Relaxed structures: InGa2AlAs4

In InGa2AlAs4, one In atom in 8 was replaced by Ge or Sn. All runs used one cell of 64 atoms, in which the atoms and the lattice relaxed.

InGa2AlAs4 (Amm2), relaxed in r2SCAN (our DFT code):
{"group": "Amm2", "cell": {"a": 4.083, "b": 8.169, "c": 11.591}, "sites": [["Al", "2a", 0, 0, 0.4996], ["As", "2b", 0.5, 0, 0.3751], ["As", "2b", 0.5, 0, 0.865], ["As", "4d", 0, 0.2396, 0.6298], ["Ga", "4e", 0.5, 0.25, 0.2499], ["In", "2a", 0, 0, 0.0011]]}

InGa2AlAs4 (Amm2), relaxed in PBEsol (our DFT code):
{"group": "Amm2", "cell": {"a": 4.076, "b": 8.15, "c": 11.571}, "sites": [["Al", "2a", 0, 0, 0.4994], ["As", "2b", 0.5, 0, 0.3749], ["As", "2b", 0.5, 0, 0.8651], ["As", "4d", 0, 0.2397, 0.6299], ["Ga", "4e", 0.5, 0.2497, 0.2498], ["In", "2a", 0, 0, 0.0011]]}

Ge substituting for In in InGa2AlAs4 (Amm2), 1 in 8, relaxed in r2SCAN (our DFT code):
{"group": "Cmm2", "cell": {"a": 16.328, "b": 16.339, "c": 11.576}, "sites": [["Al", "2a", 0, 0, 0.5003], ["Al", "2b", 0, 0.5, 0.5003], ["Al", "4c", 0.25, 0.25, 0.0003], ["Al", "4d", 0.2498, 0.5, 0.4998], ["Al", "4e", 0, 0.2489, 0.0021], ["As", "4d", 0.1193, 0, 0.1288], ["As", "4d", 0.125, 0.5, 0.6246], ["As", "4d", 0.1251, 0, 0.6243], ["As", "4d", 0.1261, 0.5, 0.1347], ["As", "4e", 0, 0.1198, 0.3706], ["As", "4e", 0, 0.124, 0.8766], ["As", "4e", 0, 0.3685, 0.8704], ["As", "4e", 0, 0.3803, 0.3703], ["As", "8f", 0.1245, 0.2491, 0.6362], ["As", "8f", 0.1251, 0.2505, 0.1247], ["As", "8f", 0.2492, 0.1194, 0.3691], ["As", "8f", 0.2495, 0.3696, 0.8703], ["Ga", "8f", 0.1235, 0.1257, 0.2488], ["Ga", "8f", 0.1246, 0.3749, 0.7498], ["Ga", "8f", 0.1251, 0.3752, 0.2505], ["Ga", "8f", 0.1255, 0.1233, 0.7514], ["Ge", "2a", 0, 0, 0.0008], ["In", "2b", 0, 0.5, 0.9988], ["In", "4c", 0.25, 0.25, 0.4992], ["In", "4d", 0.249, 0, 0.9975], ["In", "4e", 0, 0.2502, 0.4991]]}

Ge substituting for In in InGa2AlAs4 (Amm2), 1 in 8, relaxed in PBEsol (our DFT code):
{"group": "Cmm2", "cell": {"a": 16.3, "b": 16.308, "c": 11.554}, "sites": [["Al", "2a", 0, 0, 0.5007], ["Al", "2b", 0, 0.5, 0.5005], ["Al", "4c", 0.25, 0.25, 0.0006], ["Al", "4d", 0.2498, 0.5, 0.4999], ["Al", "4e", 0, 0.249, 0.0024], ["As", "4d", 0.1196, 0, 0.1288], ["As", "4d", 0.125, 0.5, 0.6249], ["As", "4d", 0.1252, 0, 0.6246], ["As", "4d", 0.1262, 0.5, 0.1345], ["As", "4e", 0, 0.1198, 0.3706], ["As", "4e", 0, 0.1241, 0.8766], ["As", "4e", 0, 0.3685, 0.8703], ["As", "4e", 0, 0.3803, 0.3702], ["As", "8f", 0.1244, 0.249, 0.6362], ["As", "8f", 0.1252, 0.2505, 0.1251], ["As", "8f", 0.2491, 0.1194, 0.3688], ["As", "8f", 0.2494, 0.3695, 0.8702], ["Ga", "8f", 0.1233, 0.1258, 0.2486], ["Ga", "8f", 0.1246, 0.375, 0.7497], ["Ga", "8f", 0.1252, 0.3752, 0.2505], ["Ga", "8f", 0.1255, 0.1231, 0.7516], ["Ge", "2a", 0, 0, 0.0008], ["In", "2b", 0, 0.5, 0.9987], ["In", "4c", 0.25, 0.25, 0.4991], ["In", "4d", 0.2491, 0, 0.9972], ["In", "4e", 0, 0.2503, 0.499]]}

Ge substituting for In in InGa2AlAs4 (Amm2), 1 in 8, relaxed in HSE06 (VASP):
{"group": "Cmm2", "cell": {"a": 16.338, "b": 16.355, "c": 11.581}, "sites": [["Al", "2a", 0, 0, 0.5002], ["Al", "2b", 0, 0.5, 0.5002], ["Al", "4c", 0.25, 0.25, 0.0002], ["Al", "4d", 0.2498, 0.5, 0.4998], ["Al", "4e", 0, 0.2489, 0.0021], ["As", "4d", 0.1192, 0, 0.1284], ["As", "4d", 0.125, 0.5, 0.6246], ["As", "4d", 0.1251, 0, 0.6242], ["As", "4d", 0.1261, 0.5, 0.1342], ["As", "4e", 0, 0.1199, 0.3709], ["As", "4e", 0, 0.1238, 0.8769], ["As", "4e", 0, 0.3687, 0.8707], ["As", "4e", 0, 0.3802, 0.3706], ["As", "8f", 0.1245, 0.2492, 0.6357], ["As", "8f", 0.1251, 0.2504, 0.1247], ["As", "8f", 0.2493, 0.1195, 0.3694], ["As", "8f", 0.2496, 0.3697, 0.8706], ["Ga", "8f", 0.1236, 0.1256, 0.2488], ["Ga", "8f", 0.1247, 0.3749, 0.7498], ["Ga", "8f", 0.1251, 0.3753, 0.2504], ["Ga", "8f", 0.1255, 0.1234, 0.7513], ["Ge", "2a", 0, 0, 0.0007], ["In", "2b", 0, 0.5, 0.9988], ["In", "4c", 0.25, 0.25, 0.4992], ["In", "4d", 0.2489, 0, 0.9976], ["In", "4e", 0, 0.2503, 0.4991]]}

Sn substituting for In in InGa2AlAs4 (Amm2), 1 in 8, relaxed in r2SCAN (our DFT code):
{"group": "Cmm2", "cell": {"a": 16.361, "b": 16.388, "c": 11.601}, "sites": [["Al", "2a", 0, 0, 0.5005], ["Al", "2b", 0, 0.5, 0.5005], ["Al", "4c", 0.25, 0.25, 0.0006], ["Al", "4d", 0.2498, 0.5, 0.4999], ["Al", "4e", 0, 0.2509, 0.0021], ["As", "4d", 0.125, 0.5, 0.6248], ["As", "4d", 0.1252, 0, 0.6244], ["As", "4d", 0.1253, 0.5, 0.1351], ["As", "4d", 0.1259, 0, 0.1356], ["As", "4e", 0, 0.1198, 0.3709], ["As", "4e", 0, 0.131, 0.87], ["As", "4e", 0, 0.3693, 0.8703], ["As", "4e", 0, 0.3804, 0.3705], ["As", "8f", 0.1247, 0.2498, 0.6352], ["As", "8f", 0.1251, 0.2505, 0.125], ["As", "8f", 0.2496, 0.3694, 0.8703], ["As", "8f", 0.2497, 0.1195, 0.3699], ["Ga", "8f", 0.1244, 0.1266, 0.2508], ["Ga", "8f", 0.1247, 0.375, 0.7498], ["Ga", "8f", 0.125, 0.3753, 0.2505], ["Ga", "8f", 0.1266, 0.1246, 0.7492], ["In", "2b", 0, 0.5, 0.9988], ["In", "4c", 0.25, 0.25, 0.4989], ["In", "4d", 0.2489, 0.5, 0.9969], ["In", "4e", 0, 0.2503, 0.4989], ["Sn", "2a", 0, 0, 0.9999]]}

Sn substituting for In in InGa2AlAs4 (Amm2), 1 in 8, relaxed in PBEsol (our DFT code):
{"group": "Cmm2", "cell": {"a": 16.333, "b": 16.35, "c": 11.581}, "sites": [["Al", "2a", 0, 0, 0.5007], ["Al", "2b", 0, 0.5, 0.5007], ["Al", "4c", 0.25, 0.25, 0.0008], ["Al", "4d", 0.2498, 0.5, 0.5001], ["Al", "4e", 0, 0.2509, 0.0023], ["As", "4d", 0.125, 0.5, 0.625], ["As", "4d", 0.1252, 0, 0.6247], ["As", "4d", 0.1253, 0.5, 0.1349], ["As", "4d", 0.1263, 0, 0.1357], ["As", "4e", 0, 0.1199, 0.3709], ["As", "4e", 0, 0.1311, 0.8696], ["As", "4e", 0, 0.3694, 0.8701], ["As", "4e", 0, 0.3803, 0.3703], ["As", "8f", 0.1247, 0.2498, 0.6351], ["As", "8f", 0.1252, 0.2506, 0.1253], ["As", "8f", 0.2495, 0.3694, 0.8702], ["As", "8f", 0.2498, 0.1196, 0.3697], ["Ga", "8f", 0.1243, 0.1268, 0.2509], ["Ga", "8f", 0.1247, 0.3751, 0.7497], ["Ga", "8f", 0.125, 0.3753, 0.2505], ["Ga", "8f", 0.1266, 0.1244, 0.7493], ["In", "2b", 0, 0.5, 0.9986], ["In", "4c", 0.25, 0.25, 0.4988], ["In", "4d", 0.249, 0.5, 0.9967], ["In", "4e", 0, 0.2504, 0.4988], ["Sn", "2a", 0, 0, 0.9999]]}

Sn substituting for In in InGa2AlAs4 (Amm2), 1 in 8, relaxed in HSE06 (VASP):
{"group": "Cmm2", "cell": {"a": 16.37, "b": 16.403, "c": 11.605}, "sites": [["Al", "2a", 0, 0, 0.5004], ["Al", "2b", 0, 0.5, 0.5004], ["Al", "4c", 0.25, 0.25, 0.0005], ["Al", "4d", 0.2498, 0.5, 0.4999], ["Al", "4e", 0, 0.2509, 0.0021], ["As", "4d", 0.125, 0.5, 0.6247], ["As", "4d", 0.1251, 0, 0.6244], ["As", "4d", 0.1253, 0.5, 0.1346], ["As", "4d", 0.1258, 0, 0.1348], ["As", "4e", 0, 0.1199, 0.3712], ["As", "4e", 0, 0.1307, 0.8705], ["As", "4e", 0, 0.3694, 0.8706], ["As", "4e", 0, 0.3803, 0.3708], ["As", "8f", 0.1247, 0.2498, 0.6348], ["As", "8f", 0.1252, 0.2505, 0.125], ["As", "8f", 0.2496, 0.3695, 0.8707], ["As", "8f", 0.2497, 0.1196, 0.3702], ["Ga", "8f", 0.1244, 0.1265, 0.2507], ["Ga", "8f", 0.1247, 0.3749, 0.7498], ["Ga", "8f", 0.125, 0.3754, 0.2504], ["Ga", "8f", 0.1265, 0.1246, 0.7493], ["In", "2b", 0, 0.5, 0.9987], ["In", "4c", 0.25, 0.25, 0.4989], ["In", "4d", 0.2489, 0.5, 0.9969], ["In", "4e", 0, 0.2503, 0.4989], ["Sn", "2a", 0, 0, 0.9998]]}
